Relaxed structures: ScVSi2

Films of ScVSi2 with (100) faces were cut to different thicknesses. Each has the bulk's composition, and bare surfaces. Indices refer to the conventional cell of the ordered crystal (Pmn21). The in-plane lattice was held at the bulk's, and all atoms relaxed.

The (100) surface of ScVSi2 (Pmn21), 3.6 Å film, relaxed in PBE (GPAW):
8
Lattice="6.7595 0 0 0 5.0594 0 0 0 14.8103" pbc="T T F"
Si 2.066 4.507 6.302
Si 5.182 3.071 6.426
Sc 6.254 0.594 6.482
V 2.934 1.947 6.835
V 3.826 4.476 7.975
Sc 0.505 3.123 8.328
Si 1.577 0.541 8.384
Si 4.693 1.978 8.508

The (100) surface of ScVSi2 (Pmn21), 5.4 Å film, relaxed in PBE (GPAW):
12
Lattice="6.7595 0 0 0 5.0594 0 0 0 16.6205" pbc="T T F"
Sc 6.317 0.573 6.296
Si 5.146 3.081 6.401
Si 2.109 4.557 6.361
V 2.927 2.119 6.985
Si 1.407 0.676 8.31
Si 4.914 1.6 8.31
Sc 0.45 3.195 8.31
V 3.76 4.226 8.31
V 2.927 2.119 9.636
Si 5.146 3.081 10.22
Sc 6.317 0.573 10.324
Si 2.109 4.557 10.259

The (100) surface of ScVSi2 (Pmn21), 7.2 Å film, relaxed in PBE (GPAW):
16
Lattice="6.7595 0 0 0 5.0594 0 0 0 18.4308" pbc="T T F"
Si 2.241 4.523 6.349
Si 5.031 3.133 6.394
Sc 6.226 0.589 6.455
V 2.892 1.977 6.802
Sc 0.49 3.175 8.203
Si 1.479 0.689 8.289
Si 4.735 1.744 8.325
V 3.8 4.406 8.33
V 2.96 1.877 10.101
Si 5.281 3.219 10.142
Si 2.025 4.273 10.106
Sc 6.269 0.646 10.227
V 3.868 4.507 11.629
Si 1.728 0.604 12.037
Sc 0.533 3.119 11.976
Si 4.518 1.994 12.082
